Relaxed structures from a DFT study of SnO2 (P42/mnm) with Si on 2.08% of the Sn sites (5.7×10²⁰ cm⁻³); periodic array of neutral dopants, at the undoped r2SCAN lattice

They can include metastable forms, forms that only their symmetry keeps from distorting, and reference structures, such as a clean host or a free molecule. Many lattices were held, and may come from another functional.

A doped cell (96 O, 1 Si and 47 Sn atoms), relaxed in r2SCAN on the undoped crystal's lattice:
144
Lattice="-9.5187 9.5187 0 -9.5187 -9.5187 0 9.5187 0 9.6027" pbc="T T T"
O -8.185 -8.185 0
O -10.991 -6.18 0
O -6.248 -6.248 0
Sn -4.759 -4.759 0
Sn -9.521 -4.749 0
O -12.818 -3.299 0
O -8.067 -3.296 0
O -3.271 -3.271 0
O -15.699 -1.473 0
O -10.972 -1.453 0
O -6.223 -1.452 0
O -1.333 -1.333 0
Sn -14.268 -0.002 0
Sn -9.519 0 0
Sn -4.77 0.002 0
Si 0 0 0
O -12.815 1.452 0
O -8.065 1.453 0
O -3.339 1.473 0
O -10.97 3.296 0
O -6.22 3.299 0
Sn -9.516 4.749 0
Sn -4.759 4.759 0
O -8.046 6.18 0
O -0.858 0.858 1.384
O -8.661 8.661 1.384
Sn -7.187 -7.187 1.572
O -8.601 -5.691 1.591
O -10.435 -3.826 1.607
O -5.684 -3.834 1.593
Sn -11.895 -2.376 1.606
Sn -7.144 -2.375 1.605
Sn -2.331 -2.331 1.572
O -13.345 -0.917 1.607
O -8.598 -0.92 1.617
O -3.828 -0.918 1.591
O -15.21 0.918 1.591
O -10.439 0.92 1.617
O -5.693 0.917 1.607
Sn -2.347 2.347 1.571
Sn -11.894 2.375 1.605
Sn -7.142 2.376 1.606
O -13.353 3.834 1.593
O -8.602 3.826 1.607
O -3.824 3.824 1.601
O -10.437 5.691 1.591
O -5.694 5.694 1.601
Sn -7.171 7.171 1.571
Sn 0 0 3.101
O -6.226 -6.226 3.176
Sn -9.514 -4.762 3.198
Sn -4.759 -4.759 3.199
O -8.064 -3.301 3.21
O -3.293 -3.293 3.176
O -10.974 -1.455 3.219
O -6.218 -1.455 3.21
O -1.443 -1.443 3.189
Sn -14.281 0.005 3.198
Sn -9.519 0 3.24
Sn -4.756 -0.005 3.198
O -3.265 1.424 3.174
O 1.443 1.443 3.189
O -12.819 1.455 3.21
O -8.063 1.455 3.219
O -10.973 3.301 3.21
O -6.216 3.303 3.203
O -1.424 3.265 3.174
Sn -9.523 4.762 3.198
Sn -4.759 4.759 3.187
O -3.303 6.216 3.203
O -8.095 6.254 3.174
O -6.254 8.095 3.174
O 0.918 -0.918 4.746
O -0.918 0.918 4.746
O -5.673 -8.587 4.803
Sn -7.133 -7.133 4.789
Sn -2.373 -7.146 4.817
O -8.587 -5.673 4.803
O -3.832 -5.687 4.808
O -5.687 -3.832 4.808
O -0.932 -3.846 4.803
Sn -7.146 -2.373 4.817
Sn -2.385 -2.385 4.789
Sn 2.373 -2.373 4.786
O -3.846 -0.932 4.803
O -5.673 0.932 4.8
Sn -7.133 2.385 4.813
Sn -2.373 2.373 4.786
O -8.587 3.846 4.8
O -3.832 3.832 4.795
O -5.687 5.687 4.795
O -0.932 5.673 4.8
Sn -2.385 7.133 4.813
O -3.846 8.587 4.8
O -8.6 -0.918 4.856
O -10.437 0.918 4.856
O -3.265 -8.095 6.429
O -1.424 -6.254 6.429
O -6.216 -6.216 6.399
Sn -4.759 -4.759 6.416
Sn 0.005 -4.762 6.405
O -8.095 -3.265 6.429
O -3.303 -3.303 6.399
O 1.455 -3.301 6.393
O -1.455 -1.455 6.384
O 3.301 -1.455 6.393
O -10.962 -1.443 6.413
O -6.254 -1.424 6.429
Sn -4.762 0.005 6.405
Sn 0 0 6.363
Sn 4.762 -0.005 6.405
O -8.075 1.443 6.413
O -3.301 1.455 6.393
O 1.455 1.455 6.384
O -6.226 3.293 6.427
O -1.455 3.301 6.393
Sn -4.759 4.759 6.403
Sn -0.005 4.762 6.405
O -3.293 6.226 6.427
Sn -9.519 0 6.502
Sn -2.347 -7.171 8.031
O -3.824 -5.694 8.002
O 0.918 -5.691 8.012
O -5.694 -3.824 8.002
O -0.917 -3.826 7.996
O 3.834 -3.834 8.01
Sn -2.376 -2.376 7.997
Sn 2.375 -2.375 7.997
Sn -7.171 -2.347 8.031
O -3.826 -0.917 7.996
O 0.92 -0.92 7.986
O 5.691 -0.918 8.012
O -5.691 0.918 8.012
O -0.92 0.92 7.986
O 3.826 0.917 7.996
Sn -7.187 2.331 8.03
Sn -2.375 2.375 7.997
Sn 2.376 2.376 7.997
O -3.834 3.834 8.01
O 0.917 3.826 7.996
O -0.918 5.691 8.012
Sn -2.331 7.187 8.03
O -0.858 -8.661 8.219
O -8.661 -0.858 8.219
